Relaxed structures: Ge2Bi2Te5

Biaxial strain was applied to Ge2Bi2Te5 in the (0001) plane. Positive strain is tensile. Indices refer to the conventional cell of the ordered crystal (P-3m1). The atoms and the rest of the lattice relaxed, so that the only stress is the imposed one.

Ge2Bi2Te5 (P-3m1), relaxed in LDA (GPAW):
{"group": "P-3m1", "cell": {"a": 4.241, "c": 16.831}, "sites": [["Bi", "2c", 0, 0, 0.1828], ["Ge", "2d", "1/3", "2/3", 0.5979], ["Te", "1b", 0, 0, 0.5], ["Te", "2d", "1/3", "2/3", 0.3061], ["Te", "2d", "1/3", "2/3", 0.9223]]}

Ge2Bi2Te5 (P-3m1), -0.5% biaxial strain in the (0001) plane, relaxed in r2SCAN+rVV10 (VASP):
{"group": "P-3m1", "cell": {"a": 4.283, "c": 17.575}, "sites": [["Bi", "2c", 0, 0, 0.1885], ["Ge", "2d", "1/3", "2/3", 0.5963], ["Te", "1b", 0, 0, 0.5], ["Te", "2d", "1/3", "2/3", 0.3095], ["Te", "2d", "1/3", "2/3", 0.9122]]}

Ge2Bi2Te5 (P-3m1), -0.5% biaxial strain in the (0001) plane, relaxed in rev-vdW-DF2 (VASP):
{"group": "P-3m1", "cell": {"a": 4.308, "c": 17.409}, "sites": [["Bi", "2c", 0, 0, 0.1844], ["Ge", "2d", "1/3", "2/3", 0.5978], ["Te", "1b", 0, 0, 0.5], ["Te", "2d", "1/3", "2/3", 0.3064], ["Te", "2d", "1/3", "2/3", 0.9183]]}

Ge2Bi2Te5 (P-3m1), -0.5% biaxial strain in the (0001) plane, relaxed in LDA (GPAW):
{"group": "P-3m1", "cell": {"a": 4.219, "c": 16.914}, "sites": [["Bi", "2c", 0, 0, 0.183], ["Ge", "2d", "1/3", "2/3", 0.5978], ["Te", "1b", 0, 0, 0.5], ["Te", "2d", "1/3", "2/3", 0.3063], ["Te", "2d", "1/3", "2/3", 0.9222]]}

Ge2Bi2Te5 (P-3m1), -1% biaxial strain in the (0001) plane, relaxed in r2SCAN+rVV10 (VASP):
{"group": "P-3m1", "cell": {"a": 4.261, "c": 17.656}, "sites": [["Bi", "2c", 0, 0, 0.1886], ["Ge", "2d", "1/3", "2/3", 0.5963], ["Te", "1b", 0, 0, 0.5], ["Te", "2d", "1/3", "2/3", 0.3096], ["Te", "2d", "1/3", "2/3", 0.9122]]}

Ge2Bi2Te5 (P-3m1), -1% biaxial strain in the (0001) plane, relaxed in rev-vdW-DF2 (VASP):
{"group": "P-3m1", "cell": {"a": 4.286, "c": 17.498}, "sites": [["Bi", "2c", 0, 0, 0.1847], ["Ge", "2d", "1/3", "2/3", 0.5976], ["Te", "1b", 0, 0, 0.5], ["Te", "2d", "1/3", "2/3", 0.3066], ["Te", "2d", "1/3", "2/3", 0.9181]]}

Ge2Bi2Te5 (P-3m1), -1% biaxial strain in the (0001) plane, relaxed in LDA (GPAW):
{"group": "P-3m1", "cell": {"a": 4.198, "c": 16.997}, "sites": [["Bi", "2c", 0, 0, 0.1831], ["Ge", "2d", "1/3", "2/3", 0.5977], ["Te", "1b", 0, 0, 0.5], ["Te", "2d", "1/3", "2/3", 0.3065], ["Te", "2d", "1/3", "2/3", 0.9221]]}

Ge2Bi2Te5 (P-3m1), -1.5% biaxial strain in the (0001) plane, relaxed in r2SCAN+rVV10 (VASP):
{"group": "P-3m1", "cell": {"a": 4.24, "c": 17.743}, "sites": [["Bi", "2c", 0, 0, 0.1889], ["Ge", "2d", "1/3", "2/3", 0.5961], ["Te", "1b", 0, 0, 0.5], ["Te", "2d", "1/3", "2/3", 0.3099], ["Te", "2d", "1/3", "2/3", 0.912]]}

Ge2Bi2Te5 (P-3m1), -1.5% biaxial strain in the (0001) plane, relaxed in rev-vdW-DF2 (VASP):
{"group": "P-3m1", "cell": {"a": 4.265, "c": 17.585}, "sites": [["Bi", "2c", 0, 0, 0.1849], ["Ge", "2d", "1/3", "2/3", 0.5975], ["Te", "1b", 0, 0, 0.5], ["Te", "2d", "1/3", "2/3", 0.3068], ["Te", "2d", "1/3", "2/3", 0.9179]]}

Ge2Bi2Te5 (P-3m1), -1.5% biaxial strain in the (0001) plane, relaxed in LDA (GPAW):
{"group": "P-3m1", "cell": {"a": 4.177, "c": 17.082}, "sites": [["Bi", "2c", 0, 0, 0.1834], ["Ge", "2d", "1/3", "2/3", 0.5977], ["Te", "1b", 0, 0, 0.5], ["Te", "2d", "1/3", "2/3", 0.3067], ["Te", "2d", "1/3", "2/3", 0.9219]]}

Ge2Bi2Te5 (P-3m1), -1.5% biaxial strain in the (0001) plane, other dimensions held, relaxed in r2SCAN+rVV10 (VASP):
{"group": "P-3m1", "cell": {"a": 4.24, "c": 17.486}, "sites": [["Bi", "2c", 0, 0, 0.1869], ["Ge", "2d", "1/3", "2/3", 0.5967], ["Te", "1b", 0, 0, 0.5], ["Te", "2d", "1/3", "2/3", 0.3087], ["Te", "2d", "1/3", "2/3", 0.9152]]}

Ge2Bi2Te5 (P-3m1), -1.5% biaxial strain in the (0001) plane, other dimensions held, relaxed in rev-vdW-DF2 (VASP):
{"group": "P-3m1", "cell": {"a": 4.265, "c": 17.321}, "sites": [["Bi", "2c", 0, 0, 0.1831], ["Ge", "2d", "1/3", "2/3", 0.5981], ["Te", "1b", 0, 0, 0.5], ["Te", "2d", "1/3", "2/3", 0.3057], ["Te", "2d", "1/3", "2/3", 0.921]]}

Ge2Bi2Te5 (P-3m1), -1.5% biaxial strain in the (0001) plane, other dimensions held, relaxed in LDA (GPAW):
{"group": "P-3m1", "cell": {"a": 4.177, "c": 16.832}, "sites": [["Bi", "2c", 0, 0, 0.1821], ["Ge", "2d", "1/3", "2/3", 0.5979], ["Te", "1b", 0, 0, 0.5], ["Te", "2d", "1/3", "2/3", 0.306], ["Te", "2d", "1/3", "2/3", 0.9244]]}
